Computed properties of HfZr2TiN4 (Fmmm)

This crystal was modelled from HfZr2TiN4 (Pmmm; itself made from ZrN by substitution) by rearranging the Zr and Hf atoms into a pattern of space group Fmmm.

We optimised the atoms and lattice with plane-wave r2SCAN in our DFT code, keeping the symmetry. We then ran the hybrid HSE06 (our DFT code) on the result. For comparison we relaxed it with PBEsol (our DFT code) and the machine-learned potential MACE-MPA-0.

Computing times, on virtual CPUs of a shared AMD EPYC server
Method | k-points | One run
r2SCAN (our DFT code) | 6×6×6 | 96 s on 1 CPU
r2SCAN (GPAW) | 6×6×6 | not given
PBEsol (our DFT code) | 6×6×6 | 67 s on 1 CPU
r2SCAN+SOC (our DFT code) | 6×6×6 | 2.7 min on 6 CPUs
HSE06 (our DFT code) | 6×6×6 | 66 s on 8 CPUs
HSEsol (our DFT code) | 6×6×6 | 61 s on 8 CPUs
MACE-MPA-0 | n/a | under 1 s on 1 CPU
One run is the wall time to compute the 16-atom cell from scratch, at fixed geometry with those k-points, plus any analysis of its bands, orbitals and charges, which differs between methods.

HSE06 tends to make a metal's bands too wide and its moments too large, so a GGA is often nearer to measurement. The density of states is a broadened average over interpolated bands, and can be 20% or more from the value at the Fermi level itself. The k-mesh alone can make changes of about 3% in the density of states, so its trend here is hardly resolved.

Property | Method and value
Formation energy (eV/atom) | r2SCAN gives −1.902, PBEsol gives −1.887, MACE-MPA-0 gives −1.745
Volume per atom (Å³) | r2SCAN gives 11.37, PBEsol gives 11.14, MACE-MPA-0 gives 11.50
Bulk modulus (GPa) | MACE-MPA-0 gives 263
Density of states within 0.4 eV of E_F (states/eV per atom) | r2SCAN gives 0.35, HSE06 gives 0.30, PBEsol gives 0.35

It has no band gap in r2SCAN, and the states at the Fermi level are mainly Ti d and Zr d. It has none in HSE06 or HSEsol either.

At 0 K, MACE-MPA-0 finds no imaginary vibration in a supercell of 64 atoms.

The crystal is orthorhombic, Fmmm (No. 69), with a = 6.361 Å, b = 8.999 Å, c = 12.707 Å. Its sites are N 16m (0, 0.247, 0.1200), 8g (0.244, 0, 0), 8d (1/4, 0, 1/4); Ti 8e (1/4, 1/4, 0); Zr 8i (0, 0, 0.3782), 8f (1/4, 1/4, 1/4); Hf 8i (0, 0, 0.1226).